Relaxed structures: Rb2CdCl4

One point defect at a time was put into Rb2CdCl4: Cd vacancy; Cd interstitial. The perfect cell has 35 atoms. Its lattice was held, and the atoms relaxed.

Rb2CdCl4 (I4/mmm), relaxed in PBEsol (VASP):
{"group": "I4/mmm", "cell": {"a": 5.194, "c": 16.013}, "sites": [["Cd", "2a", 0, 0, 0], ["Cl", "4c", 0, 0.5, 0], ["Cl", "4e", 0, 0, 0.1608], ["Rb", "4e", 0, 0, 0.3611]]}

A neutral Cd vacancy in Rb2CdCl4 (I4/mmm), 35-atom cell, spin-polarized, relaxed in PBEsol (VASP):
{"group": "I4/m", "cell": {"a": 11.614, "c": 16.013}, "sites": [["Cd", "8h", 0.1084, 0.3019, 0.5], ["Cl", "4c", 0, 0.5, 0], ["Cl", "4e", 0, 0, 0.1708], ["Cl", "8h", 0.093, 0.795, 0.5], ["Cl", "8h", 0.1017, 0.8032, 0], ["Cl", "16i", 0.1111, 0.2964, 0.34], ["Rb", "4e", 0, 0, 0.3658], ["Rb", "16i", 0.0918, 0.2839, 0.1378]]}

A neutral Cd interstitial in Rb2CdCl4 (I4/mmm), 35-atom cell, relaxed in PBEsol (VASP):
{"group": "I-4", "cell": {"a": 11.614, "c": 16.013}, "sites": [["Cd", "2b", 0, 0, 0.5], ["Cd", "2c", 0, 0.5, 0.25], ["Cd", "8g", 0.0981, 0.301, 0.0073], ["Cl", "4e", 0, 0, 0.339], ["Cl", "4f", 0, 0.5, 0.0311], ["Cl", "8g", 0.0887, 0.7947, 0.4951], ["Cl", "8g", 0.0904, 0.3197, 0.8462], ["Cl", "8g", 0.1013, 0.798, 0.015], ["Cl", "8g", 0.1273, 0.2602, 0.1632], ["Rb", "4e", 0, 0, 0.1385], ["Rb", "8g", 0.0994, 0.3123, 0.6365], ["Rb", "8g", 0.1188, 0.2643, 0.3601]]}
